Relaxed structures from a DFT study of interstitial P in HfO2 (Pca21)

They can include metastable forms and reference structures, such as a clean host or a free molecule. Learned potentials proposed many of the starting structures, and made any amorphous part.

A periodic cell (Hf32O64P, charge +5), relaxed in DD-RSH-CAM:
97
Lattice="10.4923 0 0 5.2462 -10.0601 0 5.2462 0 -10.1175" pbc="T T T"
Hf 10.669 -8.874 -10.061
Hf 18.599 -6.106 -10.109
Hf 13.159 -6.004 -10.09
Hf 15.892 -3.917 -10.113
Hf 10.659 -3.789 -10.104
Hf 13.457 -1.261 -10.036
Hf 16.602 -8.834 -9.944
P 13.859 -8.721 -9.949
O 12.652 -9.623 -9.181
O 14.932 -9.708 -9.089
O 15.064 -0.161 -8.888
O 17.185 -5.152 -8.822
O 11.879 -5.15 -8.806
O 14.518 -5 -8.838
O 9.292 -4.791 -8.816
O 17.667 -10.053 -8.748
O 13.803 -7.559 -8.722
O 8.657 -7.284 -8.472
O 6.094 -2.716 -8.505
O 11.247 -2.734 -8.37
O 11.231 -7.82 -8.255
O 13.925 -2.342 -8.301
O 8.59 -2.087 -8.341
O 16.629 -7.754 -8.206
Hf 10.25 -6.215 -7.564
Hf 7.714 -3.814 -7.573
Hf 15.625 -6.168 -7.537
Hf 12.883 -3.846 -7.5
Hf 10.32 -1.167 -7.539
Hf 5.069 -1.399 -7.373
Hf 18.309 -8.668 -7.236
Hf 12.898 -8.642 -7.203
O 14.242 -9.955 -6.364
O 6.397 -0.086 -6.427
O 6.405 -5.192 -6.292
O 11.618 -5.218 -6.29
O 9.001 -4.886 -6.277
O 14.3 -4.88 -6.302
O 11.599 -0.092 -6.31
O 9.004 -10.019 -6.238
O 14.629 -7.414 -6.142
O 9.445 -7.427 -5.982
O 6.949 -2.754 -5.929
O 9.677 -2.243 -5.893
O 12.289 -2.849 -5.803
O 4.393 -2.274 -5.655
O 12.117 -7.761 -5.62
O 17.404 -7.774 -5.64
Hf 15.755 -8.892 -5.05
Hf 7.973 -1.226 -5.08
Hf 10.515 -8.941 -4.995
Hf 7.983 -6.169 -4.959
Hf 13.219 -6.147 -5.002
Hf 5.365 -3.891 -4.977
Hf 10.57 -3.857 -5.03
Hf 13.17 -1.252 -4.966
O 6.567 -0.233 -3.855
O 14.431 -9.921 -3.814
O 11.819 -5.262 -3.762
O 9.263 -4.904 -3.758
O 14.452 -4.861 -3.781
O 11.774 -0.193 -3.825
O 9.181 -9.91 -3.689
O 6.617 -5.191 -3.744
O 13.879 -7.273 -3.389
O 8.566 -2.247 -3.376
O 8.581 -7.257 -3.263
O 11.198 -2.84 -3.318
O 11.146 -7.956 -3.23
O 5.908 -7.891 -3.217
O 5.949 -2.855 -3.222
O 3.293 -2.178 -3.177
Hf 7.593 -8.931 -2.642
Hf 12.946 -8.935 -2.604
Hf 10.341 -6.262 -2.546
Hf 5.038 -6.209 -2.497
Hf 12.887 -3.88 -2.549
Hf 7.709 -3.835 -2.483
Hf 5.09 -1.208 -2.502
Hf 10.275 -1.186 -2.526
O 9.085 -4.993 -1.256
O 3.836 -4.806 -1.268
O 1.104 -0.192 -1.258
O 6.486 -0.199 -1.255
O 14.289 -9.884 -1.234
O 11.648 -5.276 -1.234
O 6.444 -5.203 -1.234
O 8.78 -9.798 -1.101
O 12.549 -7.715 -0.93
O 9.737 -2.323 -0.861
O 12.332 -2.955 -0.799
O 7.369 -7.911 -0.677
O 4.638 -7.165 -0.719
O 7.169 -2.869 -0.707
O 4.481 -2.131 -0.73
O 9.731 -7.699 -0.545
Hf 2.707 -1.4 -0.015

A periodic cell (Hf32O64P, charge +4, net moment 1 μB), relaxed in DD-RSH-CAM:
97
Lattice="10.4923 0 0 5.2462 -10.0601 0 5.2462 0 -10.1175" pbc="T T T"
Hf 18.591 -6.16 -10.093
Hf 15.928 -3.891 -10.104
Hf 10.607 -3.772 -10.101
Hf 7.923 -1.263 -10.081
Hf 13.342 -1.265 -10.103
Hf 10.563 -8.929 -10.044
Hf 16.36 -8.937 -10.039
P 13.765 -8.489 -9.973
O 14.605 -9.654 -8.929
O 17.173 -5.213 -8.859
O 14.513 -4.917 -8.862
O 19.779 -9.919 -8.802
O 11.861 -5.136 -8.821
O 9.282 -4.824 -8.846
O 6.584 -0.293 -8.778
O 12.01 -0.2 -8.798
O 13.688 -7.397 -8.635
O 11.16 -7.904 -8.301
O 16.561 -7.862 -8.279
O 8.607 -7.222 -8.336
O 5.97 -2.894 -8.328
O 11.2 -2.808 -8.321
O 13.855 -2.24 -8.324
O 8.583 -2.119 -8.335
Hf 10.294 -6.217 -7.552
Hf 15.634 -6.201 -7.582
Hf 7.711 -3.846 -7.574
Hf 12.782 -8.966 -7.468
Hf 18.264 -8.87 -7.462
Hf 12.922 -3.829 -7.516
Hf 5.057 -1.246 -7.54
Hf 10.332 -1.184 -7.534
O 14.267 -9.932 -6.355
O 14.328 -4.887 -6.35
O 6.45 -5.243 -6.343
O 11.691 -5.221 -6.313
O 9.061 -4.871 -6.32
O 6.391 -0.201 -6.268
O 11.665 -0.169 -6.313
O 9.061 -9.927 -6.234
O 14.937 -7.28 -5.946
O 12.325 -7.889 -5.775
O 9.728 -7.246 -5.793
O 7.129 -2.874 -5.8
O 12.37 -2.858 -5.779
O 4.492 -2.232 -5.763
O 9.758 -2.2 -5.82
O 7.132 -7.903 -5.71
Hf 15.848 -8.893 -5.083
Hf 13.272 -6.219 -5.075
Hf 5.397 -3.894 -5.071
Hf 10.631 -3.861 -5.062
Hf 10.61 -8.896 -4.984
Hf 8.027 -6.211 -5.037
Hf 8.013 -1.216 -5.045
Hf 13.264 -1.224 -5.009
O 14.513 -9.898 -3.804
O 11.866 -5.251 -3.805
O 6.637 -5.219 -3.796
O 9.268 -4.855 -3.81
O 14.488 -4.858 -3.817
O 6.644 -0.201 -3.789
O 11.856 -0.215 -3.813
O 9.249 -9.9 -3.682
O 5.95 -7.874 -3.274
O 13.856 -7.235 -3.323
O 5.966 -2.866 -3.276
O 11.204 -2.871 -3.269
O 8.585 -2.189 -3.265
O 11.207 -7.908 -3.206
O 8.613 -7.213 -3.238
O 3.34 -2.193 -3.22
Hf 7.629 -8.895 -2.673
Hf 12.996 -8.919 -2.582
Hf 10.368 -6.175 -2.618
Hf 7.7 -3.856 -2.566
Hf 12.925 -3.881 -2.553
Hf 5.05 -6.197 -2.536
Hf 5.122 -1.247 -2.547
Hf 10.322 -1.188 -2.521
O 11.686 -5.272 -1.261
O 6.423 -5.171 -1.271
O 9.12 -4.901 -1.305
O 3.835 -4.818 -1.27
O 6.511 -0.246 -1.276
O 1.178 -0.104 -1.256
O 14.315 -9.903 -1.244
O 8.877 -9.627 -1.064
O 12.504 -7.846 -0.783
O 12.386 -2.888 -0.751
O 7.302 -7.78 -0.713
O 4.604 -7.206 -0.735
O 7.165 -2.91 -0.722
O 9.799 -2.214 -0.735
O 4.507 -2.054 -0.718
O 9.665 -7.498 -0.448
Hf 7.916 -5.879 -0.002

A periodic cell (Hf32O64P, charge +3), relaxed in DD-RSH-CAM:
97
Lattice="10.4923 0 0 5.2462 -10.0601 0 5.2462 0 -10.1175" pbc="T T T"
Hf 15.931 -8.878 -10.059
Hf 10.649 -3.857 -10.101
Hf 15.886 -3.89 -10.095
Hf 13.256 -1.236 -10.071
P 10.767 -9.1 -9.079
O 11.843 -5.286 -8.856
O 17.124 -5.214 -8.851
O 14.493 -4.864 -8.852
O 9.228 -4.814 -8.859
O 14.583 -9.891 -8.769
O 6.695 -0.069 -8.788
O 12.022 -0.138 -8.816
O 20.003 -9.905 -8.611
O 16.457 -7.874 -8.27
O 8.614 -7.238 -8.346
O 13.79 -7.224 -8.315
O 5.959 -2.871 -8.32
O 11.222 -2.866 -8.333
O 13.845 -2.189 -8.272
O 8.552 -2.146 -8.309
O 11.166 -8.048 -8.007
Hf 15.558 -6.198 -7.571
Hf 10.255 -6.142 -7.58
Hf 7.697 -3.851 -7.607
Hf 12.935 -3.904 -7.584
Hf 18.171 -8.843 -7.472
Hf 10.351 -1.22 -7.544
Hf 13.142 -8.873 -7.398
Hf 5.081 -1.383 -7.34
O 11.714 -5.253 -6.327
O 6.48 -5.225 -6.335
O 9.097 -4.856 -6.349
O 14.334 -4.871 -6.323
O 6.479 -0.199 -6.304
O 11.666 -0.175 -6.297
O 9.037 -9.93 -6.23
O 14.368 -9.916 -6.189
O 9.752 -7.225 -5.822
O 14.995 -7.244 -5.795
O 12.381 -2.865 -5.816
O 7.092 -2.82 -5.835
O 9.749 -2.227 -5.797
O 7.126 -7.873 -5.726
O 12.443 -7.925 -5.681
O 4.484 -2.234 -5.661
Hf 10.65 -8.899 -5.071
Hf 8.062 -6.202 -5.056
Hf 5.44 -3.907 -5.065
Hf 10.67 -3.893 -5.081
Hf 15.912 -8.9 -4.993
Hf 13.276 -6.212 -5.024
Hf 8.034 -1.23 -5.016
Hf 13.225 -1.198 -4.996
O 9.365 -9.91 -3.757
O 6.637 -5.218 -3.813
O 11.888 -5.229 -3.783
O 9.268 -4.84 -3.803
O 14.462 -4.778 -3.835
O 6.669 -0.218 -3.788
O 11.988 -0.072 -3.813
O 14.622 -9.861 -3.63
O 11.18 -7.885 -3.274
O 8.625 -7.2 -3.31
O 5.952 -2.905 -3.252
O 11.223 -2.857 -3.335
O 8.573 -2.206 -3.263
O 13.887 -7.214 -3.175
O 3.3 -2.134 -3.179
O 5.961 -7.825 -3.121
Hf 7.928 -8.911 -2.563
Hf 5.041 -5.946 -2.571
Hf 12.811 -8.89 -2.539
Hf 10.33 -6.189 -2.519
Hf 7.707 -3.878 -2.512
Hf 12.915 -3.826 -2.516
Hf 10.313 -1.346 -2.487
Hf 5.106 -1.226 -2.497
Hf 5.265 -8.611 -1.363
O 1.246 -0.234 -1.36
O 6.462 -5.155 -1.278
O 11.699 -5.194 -1.259
O 9.078 -4.87 -1.267
O 3.827 -4.741 -1.291
O 9.111 -9.88 -1.211
O 14.213 -9.912 -1.21
O 6.425 -0.175 -1.24
O 7.181 -7.86 -0.849
O 12.394 -7.861 -0.74
O 9.781 -7.225 -0.73
O 4.549 -6.948 -0.718
O 1.86 -2.83 -0.731
O 7.133 -2.83 -0.737
O 4.522 -2.166 -0.686
O 9.742 -2.216 -0.73
Hf 8.028 -6.241 -0.017
Hf 13.243 -6.18 -0.002
Hf 2.818 -1.192 -0.013

A periodic cell (Hf32O64P, charge +2, net moment 1 μB), relaxed in DD-RSH-CAM:
97
Lattice="10.4923 0 0 5.2462 -10.0601 0 5.2462 0 -10.1175" pbc="T T T"
Hf 8.066 -1.181 -10.085
O 19.679 -9.863 -8.867
O 11.82 -5.228 -8.89
O 17.126 -5.182 -8.875
O 9.226 -4.82 -8.865
O 14.503 -4.678 -8.902
O 14.566 -9.881 -8.806
O 6.4 -0.182 -8.82
O 11.87 -0.147 -8.843
O 11.049 -7.909 -8.449
O 8.467 -7.178 -8.303
O 13.756 -6.85 -8.319
O 5.943 -2.873 -8.295
O 11.185 -2.904 -8.331
O 13.711 -2.175 -8.302
O 8.564 -2.132 -8.297
O 16.178 -7.914 -8.191
Hf 15.623 -5.958 -7.653
P 11.803 -9.136 -7.645
Hf 10.243 -6.15 -7.592
Hf 12.908 -3.921 -7.594
Hf 7.708 -3.814 -7.563
Hf 4.893 -1.298 -7.583
Hf 18.183 -8.904 -7.546
Hf 10.382 -1.268 -7.545
Hf 14.105 -8.467 -7.316
O 9.051 -9.921 -6.314
O 11.698 -5.259 -6.339
O 6.475 -5.204 -6.321
O 9.08 -4.883 -6.341
O 14.352 -4.867 -6.334
O 6.463 -0.359 -6.35
O 11.754 -0.232 -6.289
O 14.526 -10.018 -6.152
O 15.027 -7.294 -5.869
O 9.797 -7.234 -5.824
O 12.397 -2.897 -5.792
O 9.772 -2.289 -5.817
O 4.496 -2.224 -5.777
O 7.172 -7.914 -5.737
O 12.528 -7.947 -5.687
O 7.178 -2.896 -5.743
Hf 10.677 -8.909 -5.068
Hf 8.057 -6.227 -5.043
Hf 13.273 -6.2 -5.024
Hf 5.43 -3.863 -5.028
Hf 10.675 -3.901 -5.043
Hf 8.078 -1.239 -5.009
Hf 13.283 -1.219 -5.028
Hf 16.025 -8.95 -4.916
O 9.311 -9.897 -3.788
O 6.657 -5.233 -3.802
O 11.916 -5.227 -3.789
O 9.29 -4.881 -3.808
O 14.53 -4.858 -3.802
O 6.682 -0.196 -3.818
O 14.558 -9.903 -3.724
O 11.946 -0.195 -3.74
O 11.203 -7.895 -3.262
O 8.594 -7.214 -3.252
O 13.851 -7.21 -3.265
O 5.96 -2.859 -3.258
O 11.21 -2.869 -3.255
O 5.976 -7.895 -3.198
O 3.348 -2.187 -3.237
O 8.605 -2.205 -3.242
Hf 12.939 -8.882 -2.559
Hf 7.737 -8.869 -2.473
Hf 5.072 -6.191 -2.53
Hf 10.328 -6.217 -2.518
Hf 7.694 -3.868 -2.534
Hf 12.951 -3.852 -2.524
Hf 5.083 -1.184 -2.531
Hf 10.333 -1.214 -2.488
O 14.291 -9.877 -1.272
O 6.45 -5.202 -1.288
O 11.709 -5.201 -1.271
O 3.84 -4.829 -1.274
O 9.087 -4.834 -1.296
O 6.456 -0.184 -1.28
O 9.093 -9.865 -1.225
O 1.216 -0.19 -1.231
O 4.479 -7.182 -0.756
O 7.114 -7.871 -0.727
O 12.367 -7.879 -0.71
O 9.746 -7.203 -0.717
O 7.127 -2.853 -0.746
O 1.909 -2.821 -0.727
O 4.507 -2.145 -0.702
O 9.754 -2.137 -0.693
Hf 5.292 -8.901 -0.141
Hf 7.997 -6.167 -0.057
Hf 10.659 -8.894 -0.035
Hf 13.26 -6.185 -0.016
Hf 5.398 -3.86 -0.022
Hf 10.66 -3.814 -0.04
Hf 7.975 -1.158 0

A periodic cell (Hf32O64P, charge +1), relaxed in DD-RSH-CAM:
97
Lattice="10.4923 0 0 5.2462 -10.0601 0 5.2462 0 -10.1175" pbc="T T T"
Hf 8.054 -1.164 -10.073
Hf 13.239 -1.159 -10.095
O 19.679 -9.81 -8.884
O 11.864 -5.192 -8.879
O 17.127 -5.175 -8.865
O 9.235 -4.801 -8.865
O 14.518 -4.698 -8.882
O 6.413 -0.117 -8.87
O 14.535 -9.863 -8.783
O 11.867 -0.163 -8.832
O 11.043 -7.755 -8.63
O 13.819 -6.933 -8.376
O 8.469 -7.151 -8.297
O 11.207 -2.887 -8.322
O 5.965 -2.836 -8.283
O 8.567 -2.131 -8.291
O 13.769 -2.143 -8.291
O 16.263 -7.921 -8.209
P 11.581 -8.97 -7.725
Hf 15.625 -6.023 -7.651
Hf 18.181 -8.893 -7.556
Hf 10.236 -6.109 -7.588
Hf 12.949 -3.879 -7.59
Hf 7.696 -3.807 -7.554
Hf 4.98 -1.189 -7.524
Hf 10.38 -1.249 -7.548
Hf 13.924 -8.517 -7.256
O 9.026 -9.947 -6.288
O 11.704 -5.26 -6.335
O 6.469 -5.245 -6.322
O 9.084 -4.881 -6.337
O 14.349 -4.897 -6.336
O 11.762 -0.241 -6.295
O 14.549 -10.032 -6.151
O 6.499 -0.566 -6.156
O 14.992 -7.324 -5.9
O 9.8 -7.249 -5.85
O 12.401 -2.911 -5.779
O 4.483 -2.265 -5.778
O 9.775 -2.296 -5.821
O 12.54 -7.952 -5.656
O 7.169 -7.919 -5.735
O 7.225 -3 -5.687
Hf 10.717 -8.985 -5.146
Hf 8.069 -6.238 -5.05
Hf 13.271 -6.186 -5.011
Hf 5.435 -3.876 -5.036
Hf 10.673 -3.899 -5.044
Hf 8.052 -1.257 -5.004
Hf 13.287 -1.238 -5.024
Hf 16.018 -8.962 -4.944
O 9.326 -9.906 -3.794
O 6.659 -5.252 -3.795
O 11.92 -5.219 -3.778
O 9.296 -4.889 -3.805
O 14.53 -4.857 -3.801
O 11.941 -0.202 -3.761
O 14.55 -9.906 -3.734
O 6.69 -0.196 -3.744
O 11.206 -7.886 -3.283
O 8.594 -7.217 -3.261
O 13.852 -7.204 -3.273
O 11.212 -2.866 -3.26
O 5.965 -7.906 -3.216
O 5.953 -2.865 -3.25
O 3.348 -2.182 -3.213
O 8.602 -2.222 -3.217
Hf 12.921 -8.866 -2.551
Hf 7.746 -8.884 -2.508
Hf 5.073 -6.195 -2.54
Hf 10.333 -6.231 -2.521
Hf 7.691 -3.879 -2.533
Hf 12.949 -3.844 -2.508
Hf 5.096 -1.173 -2.517
Hf 10.319 -1.218 -2.507
O 14.282 -9.891 -1.286
O 6.435 -5.197 -1.279
O 11.698 -5.19 -1.26
O 3.839 -4.82 -1.269
O 9.074 -4.838 -1.286
O 1.217 -0.197 -1.269
O 9.083 -9.862 -1.219
O 6.445 -0.168 -1.243
O 7.113 -7.86 -0.792
O 4.448 -7.188 -0.801
O 12.356 -7.863 -0.709
O 9.749 -7.206 -0.731
O 1.913 -2.817 -0.715
O 7.134 -2.845 -0.741
O 4.513 -2.132 -0.679
O 9.764 -2.136 -0.695
Hf 5.287 -8.899 -0.216
Hf 7.993 -6.176 -0.062
Hf 10.651 -8.884 -0.002
Hf 13.255 -6.177 -0.012
Hf 5.411 -3.842 -0.013
Hf 10.659 -3.802 -0.008

A periodic cell (Hf32O64P, net moment 1 μB), relaxed in DD-RSH-CAM:
97
Lattice="10.4923 0 0 5.2462 -10.0601 0 5.2462 0 -10.1175" pbc="T T T"
Hf 13.286 -6.24 -10.096
Hf 18.548 -6.231 -10.058
Hf 15.915 -3.876 -10.113
Hf 10.699 -3.877 -10.04
O 19.785 -9.872 -8.95
P 11.012 -7.348 -9.046
O 14.535 -9.876 -8.866
O 12.135 -4.927 -8.905
O 11.906 -0.181 -8.882
O 6.641 -0.101 -8.918
O 17.177 -5.213 -8.835
O 14.626 -4.884 -8.824
O 9.249 -4.74 -8.759
O 16.429 -7.899 -8.314
O 13.774 -7.222 -8.274
O 5.957 -2.818 -8.337
O 11.207 -2.804 -8.28
O 8.551 -2.11 -8.262
O 13.841 -2.145 -8.349
O 8.523 -7.164 -8.199
Hf 18.176 -8.894 -7.6
Hf 15.588 -6.209 -7.562
Hf 7.653 -3.807 -7.581
Hf 10.339 -1.166 -7.584
Hf 5.084 -1.131 -7.628
Hf 13.024 -8.944 -7.523
O 11.189 -7.85 -7.497
Hf 13.017 -3.785 -7.53
Hf 10.136 -6.025 -7.268
O 9.118 -9.845 -6.374
O 11.732 -0.176 -6.361
O 14.361 -9.891 -6.332
O 6.418 -5.193 -6.302
O 11.689 -5.163 -6.28
O 14.318 -4.855 -6.29
O 6.499 -0.222 -6.348
O 8.964 -4.756 -6.194
O 4.511 -2.186 -5.854
O 7.162 -7.895 -5.782
O 15.043 -7.205 -5.777
O 7.115 -2.839 -5.775
O 12.39 -2.827 -5.734
O 9.798 -2.153 -5.745
O 12.547 -8.006 -5.53
O 9.738 -7.111 -5.548
Hf 10.701 -8.862 -5.083
Hf 15.913 -8.899 -5.069
Hf 8.024 -1.184 -5.063
Hf 13.312 -1.164 -5.072
Hf 7.958 -6.219 -4.953
Hf 13.303 -6.216 -5.006
Hf 5.391 -3.838 -5.041
Hf 10.665 -3.821 -4.975
O 11.886 -0.217 -3.864
O 9.306 -9.892 -3.84
O 14.514 -9.895 -3.837
O 6.626 -5.209 -3.751
O 11.915 -5.23 -3.761
O 14.534 -4.86 -3.755
O 6.64 -0.202 -3.809
O 9.275 -4.846 -3.736
O 5.96 -7.92 -3.297
O 5.959 -2.858 -3.263
O 3.345 -2.194 -3.267
O 8.582 -2.23 -3.296
O 11.162 -7.916 -3.205
O 8.547 -7.185 -3.191
O 13.83 -7.191 -3.226
O 11.231 -2.915 -3.203
Hf 7.743 -8.929 -2.59
Hf 12.915 -8.87 -2.57
Hf 10.297 -1.253 -2.626
Hf 5.088 -6.25 -2.502
Hf 10.317 -6.206 -2.501
Hf 7.689 -3.881 -2.497
Hf 12.992 -3.892 -2.476
Hf 5.089 -1.186 -2.527
O 14.273 -9.988 -1.392
O 1.319 -0.387 -1.409
O 9.113 -9.9 -1.288
O 6.458 -0.178 -1.284
O 6.453 -5.26 -1.228
O 11.718 -5.241 -1.244
O 3.863 -4.918 -1.203
O 9.079 -4.84 -1.233
O 7.193 -7.981 -0.894
O 4.5 -7.359 -0.832
O 7.136 -2.838 -0.773
O 12.422 -7.9 -0.705
O 9.79 -7.201 -0.695
O 1.968 -2.921 -0.671
O 4.551 -2.197 -0.711
O 9.805 -2.17 -0.742
Hf 5.387 -9.212 -0.315
Hf 10.667 -8.89 -0.015
Hf 2.836 -1.207 -0.005
Hf 8.006 -1.197 -0.027

A periodic cell (Hf32O64P, charge -1), relaxed in DD-RSH-CAM:
97
Lattice="10.4923 0 0 5.2462 -10.0601 0 5.2462 0 -10.1175" pbc="T T T"
Hf 15.874 -8.901 -10.111
Hf 18.551 -6.25 -10.092
Hf 13.18 -6.244 -10.104
Hf 10.67 -3.861 -10.07
Hf 15.903 -3.842 -10.082
Hf 8.024 -1.188 -10.082
O 6.341 -0.666 -9.184
O 11.027 -7.236 -9.035
O 19.574 -9.843 -8.936
O 11.806 -0.224 -8.871
O 14.458 -9.851 -8.761
O 17.167 -5.244 -8.843
O 12.013 -5.031 -8.85
O 9.271 -4.837 -8.827
O 14.566 -4.802 -8.842
O 16.402 -7.919 -8.29
O 13.848 -7.065 -8.336
O 11.229 -2.852 -8.277
O 8.592 -2.186 -8.303
O 13.848 -2.146 -8.329
O 8.521 -7.176 -8.224
O 5.923 -2.966 -8.188
P 11.256 -8.414 -7.852
Hf 18.171 -8.926 -7.611
Hf 15.629 -6.129 -7.63
Hf 7.688 -3.847 -7.567
Hf 13.022 -3.821 -7.565
Hf 10.349 -1.224 -7.574
Hf 5.102 -1.095 -7.641
Hf 10.238 -6.14 -7.443
Hf 13.571 -8.619 -7.166
O 6.621 -0.214 -6.353
O 11.797 -0.238 -6.352
O 9.113 -9.885 -6.33
O 6.461 -5.252 -6.283
O 11.736 -5.241 -6.292
O 14.381 -4.882 -6.305
O 9.055 -4.844 -6.278
O 14.546 -10.037 -6.163
O 14.937 -7.392 -5.98
O 7.179 -7.907 -5.77
O 9.804 -2.264 -5.776
O 4.572 -2.178 -5.782
O 7.19 -2.898 -5.741
O 12.445 -2.896 -5.738
O 9.799 -7.107 -5.565
O 12.546 -7.945 -5.438
Hf 10.708 -8.877 -5.084
Hf 13.347 -1.204 -5.071
Hf 16.02 -8.956 -5.017
Hf 8.022 -6.219 -4.984
Hf 13.292 -6.137 -4.98
Hf 10.68 -3.881 -5.007
Hf 5.44 -3.841 -5.043
Hf 8.049 -1.224 -5.012
O 11.941 -0.208 -3.853
O 9.32 -9.889 -3.804
O 6.666 -5.199 -3.755
O 14.551 -4.847 -3.778
O 6.679 -0.187 -3.79
O 14.553 -9.88 -3.749
O 11.925 -5.219 -3.745
O 9.293 -4.849 -3.747
O 5.987 -7.872 -3.321
O 13.84 -7.179 -3.278
O 5.966 -2.849 -3.256
O 8.579 -2.215 -3.254
O 11.177 -7.918 -3.163
O 8.556 -7.189 -3.192
O 11.219 -2.878 -3.235
O 3.346 -2.183 -3.235
Hf 7.732 -8.919 -2.547
Hf 12.96 -8.857 -2.525
Hf 5.062 -6.241 -2.506
Hf 10.299 -6.233 -2.467
Hf 7.701 -3.873 -2.488
Hf 12.958 -3.85 -2.47
Hf 5.095 -1.183 -2.513
Hf 10.309 -1.213 -2.527
O 1.22 -0.178 -1.413
O 14.303 -9.962 -1.29
O 6.454 -0.181 -1.27
O 9.089 -9.892 -1.242
O 6.404 -5.248 -1.226
O 11.684 -5.219 -1.23
O 3.83 -4.889 -1.235
O 9.027 -4.889 -1.231
O 4.365 -7.363 -0.934
O 7.15 -7.938 -0.828
O 9.743 -2.23 -0.766
O 12.352 -7.904 -0.681
O 9.742 -7.214 -0.681
O 1.924 -2.881 -0.704
O 7.125 -2.866 -0.742
O 4.544 -2.198 -0.723
Hf 5.393 -8.988 -0.096
Hf 7.994 -1.179 -0.009

A periodic cell (Hf32O64P, charge -2, net moment 1 μB), relaxed in DD-RSH-CAM:
97
Lattice="10.4923 0 0 5.2462 -10.0601 0 5.2462 0 -10.1175" pbc="T T T"
Hf 15.868 -8.894 -10.111
Hf 13.099 -6.273 -10.055
Hf 18.548 -6.239 -10.105
Hf 15.888 -3.857 -10.076
Hf 10.677 -3.839 -10.07
Hf 8.013 -1.175 -10.087
O 11.13 -7.013 -9.246
O 6.383 -0.593 -9.129
O 19.587 -9.845 -8.924
O 17.165 -5.239 -8.851
O 9.253 -4.798 -8.854
O 11.817 -0.207 -8.861
O 14.461 -9.842 -8.767
O 12.048 -4.93 -8.848
O 14.577 -4.808 -8.821
O 16.418 -7.912 -8.301
O 8.528 -7.161 -8.28
O 13.842 -7.086 -8.317
O 11.23 -2.814 -8.267
O 8.586 -2.179 -8.297
O 13.858 -2.14 -8.321
O 5.934 -2.953 -8.191
P 11.148 -8.405 -7.773
Hf 18.19 -8.915 -7.615
Hf 15.628 -6.146 -7.631
Hf 7.692 -3.85 -7.569
Hf 10.336 -1.207 -7.573
Hf 5.121 -1.087 -7.617
Hf 10.291 -6.117 -7.527
Hf 13.048 -3.794 -7.54
Hf 13.489 -8.643 -7.18
O 9.092 -9.915 -6.317
O 6.47 -5.275 -6.297
O 11.744 -5.243 -6.298
O 14.39 -4.896 -6.299
O 9.077 -4.848 -6.292
O 6.622 -0.379 -6.251
O 11.784 -0.235 -6.349
O 14.515 -10.028 -6.171
O 14.921 -7.413 -5.993
O 7.178 -7.912 -5.784
O 9.808 -2.263 -5.769
O 4.55 -2.221 -5.785
O 7.218 -2.958 -5.711
O 12.437 -2.902 -5.719
O 9.81 -7.132 -5.597
O 12.552 -7.971 -5.434
Hf 10.724 -8.911 -5.095
Hf 13.344 -1.215 -5.058
Hf 16.006 -8.96 -5.026
Hf 8.056 -6.234 -5.011
Hf 13.284 -6.144 -4.993
Hf 5.454 -3.863 -5.045
Hf 10.673 -3.895 -5.008
Hf 8.055 -1.248 -4.991
O 9.33 -9.911 -3.806
O 6.671 -5.223 -3.764
O 11.926 -5.218 -3.752
O 14.549 -4.857 -3.787
O 11.938 -0.219 -3.847
O 14.566 -9.893 -3.745
O 9.294 -4.864 -3.748
O 6.698 -0.188 -3.742
O 5.983 -7.877 -3.338
O 13.843 -7.183 -3.306
O 5.962 -2.855 -3.263
O 11.18 -7.913 -3.156
O 8.563 -7.214 -3.219
O 11.211 -2.879 -3.226
O 3.345 -2.186 -3.22
O 8.584 -2.229 -3.222
Hf 7.731 -8.936 -2.565
Hf 12.968 -8.846 -2.505
Hf 10.279 -6.25 -2.451
Hf 5.061 -6.243 -2.518
Hf 7.697 -3.893 -2.483
Hf 12.946 -3.85 -2.474
Hf 5.11 -1.183 -2.503
Hf 10.311 -1.206 -2.497
O 1.227 -0.187 -1.381
O 14.291 -9.967 -1.286
O 3.821 -4.889 -1.252
O 9.089 -9.893 -1.25
O 6.386 -5.222 -1.241
O 11.672 -5.216 -1.236
O 9.006 -4.889 -1.219
O 6.448 -0.172 -1.247
O 14.812 -7.391 -0.983
O 7.166 -7.947 -0.885
O 7.123 -2.841 -0.757
O 12.333 -7.886 -0.687
O 9.718 -7.218 -0.672
O 1.92 -2.877 -0.699
O 4.544 -2.186 -0.713
O 9.755 -2.224 -0.734
Hf 5.425 -8.897 -0.054
Hf 8.007 -1.167 0
